Relaxed structures: NbTi3O8

Shear strain was applied to NbTi3O8 between [010] and [100]. The strain is the decrease of the right angle between them, in hundredths of a radian. Indices refer to the conventional cell of the ordered crystal (Pmm2). Only the atoms relaxed in the strained cells.

NbTi3O8 (Pmm2), +2.25% shear strain between [010] and [100], relaxed in PBEsol (VASP):
{"group": "P2", "cell": {"a": 3.845, "b": 8.921, "c": 6.057, "beta": 91.29}, "sites": [["Nb", "1d", 0.5, 0.8633, 0.5], ["O", "1a", 0, 0.5856, 0], ["O", "1b", 0, 0.9173, 0.5], ["O", "1c", 0.5, 0.4108, 0], ["O", "1d", 0.5, 0.0872, 0.5], ["O", "2e", 0.0004, 0.2559, 0.2531], ["O", "2e", 0.4996, 0.7434, 0.7487], ["Ti", "1a", 0, 0.3667, 0], ["Ti", "1b", 0, 0.1454, 0.5], ["Ti", "1c", 0.5, 0.6252, 0]]}

NbTi3O8 (Pmm2), +4.5% shear strain between [010] and [100], relaxed in PBEsol (VASP):
{"group": "P2", "cell": {"a": 3.846, "b": 8.921, "c": 6.058, "beta": 92.58}, "sites": [["Nb", "1d", 0.5, 0.8632, 0.5], ["O", "1a", 0, 0.5855, 0], ["O", "1b", 0, 0.9174, 0.5], ["O", "1c", 0.5, 0.4109, 0], ["O", "1d", 0.5, 0.0871, 0.5], ["O", "2e", 0.0008, 0.2559, 0.2532], ["O", "2e", 0.4991, 0.7434, 0.7486], ["Ti", "1a", 0, 0.3667, 0], ["Ti", "1b", 0, 0.1454, 0.5], ["Ti", "1c", 0.5, 0.6252, 0]]}

NbTi3O8 (Pmm2), +6.75% shear strain between [010] and [100], relaxed in PBEsol (VASP):
{"group": "P2", "cell": {"a": 3.847, "b": 8.921, "c": 6.06, "beta": 93.87}, "sites": [["Nb", "1d", 0.5, 0.8632, 0.5], ["O", "1a", 0, 0.5854, 0], ["O", "1b", 0, 0.9175, 0.5], ["O", "1c", 0.5, 0.411, 0], ["O", "1d", 0.5, 0.087, 0.5], ["O", "2e", 0.0011, 0.2559, 0.2532], ["O", "2e", 0.4986, 0.7434, 0.7486], ["Ti", "1a", 0, 0.3667, 0], ["Ti", "1b", 0, 0.1454, 0.5], ["Ti", "1c", 0.5, 0.6252, 0]]}
